Relaxed structures: Ru6CoCu

In Ru6CoCu, every Cu atom was replaced by Ni, Rh or Au. Each began in the structure of Ru6CoCu, and the atoms and the lattice relaxed within its symmetry.

Ru6CoNi (Pm-3), spin-polarized, unstable to distortion according to a learned potential, relaxed in PBEsol (VASP):
{"group": "Pm-3", "cell": {"a": 4.695}, "sites": [["Co", "1a", 0, 0, 0], ["Ni", "1b", 0.5, 0.5, 0.5], ["Ru", "6f", 0, 0.5, 0.2499]]}

Ru6CoRh (Pm-3), spin-polarized, unstable to distortion according to a learned potential, relaxed in PBEsol (VASP):
{"group": "Pm-3", "cell": {"a": 4.745}, "sites": [["Co", "1a", 0, 0, 0], ["Rh", "1b", 0.5, 0.5, 0.5], ["Ru", "6f", 0, 0.5, 0.2469]]}

Ru6CoAu (Pm-3), spin-polarized, unstable to distortion according to a learned potential, relaxed in PBEsol (VASP):
{"group": "Pm-3", "cell": {"a": 4.797}, "sites": [["Au", "1b", 0.5, 0.5, 0.5], ["Co", "1a", 0, 0, 0], ["Ru", "6f", 0, 0.5, 0.2442]]}

Ru6CoAu (Pm-3), held on the lattice of Ru6CoCu, spin-polarized, relaxed in r2SCAN (VASP):
{"group": "Pm-3", "cell": {"a": 4.746}, "sites": [["Au", "1b", 0.5, 0.5, 0.5], ["Co", "1a", 0, 0, 0], ["Ru", "6f", 0, 0.5, 0.2438]]}

Ru6CoAu (Pm-3), held on the lattice of Ru6CoCu, spin-polarized, relaxed in PBEsol (VASP):
{"group": "Pm-3", "cell": {"a": 4.712}, "sites": [["Au", "1b", 0.5, 0.5, 0.5], ["Co", "1a", 0, 0, 0], ["Ru", "6f", 0, 0.5, 0.2445]]}
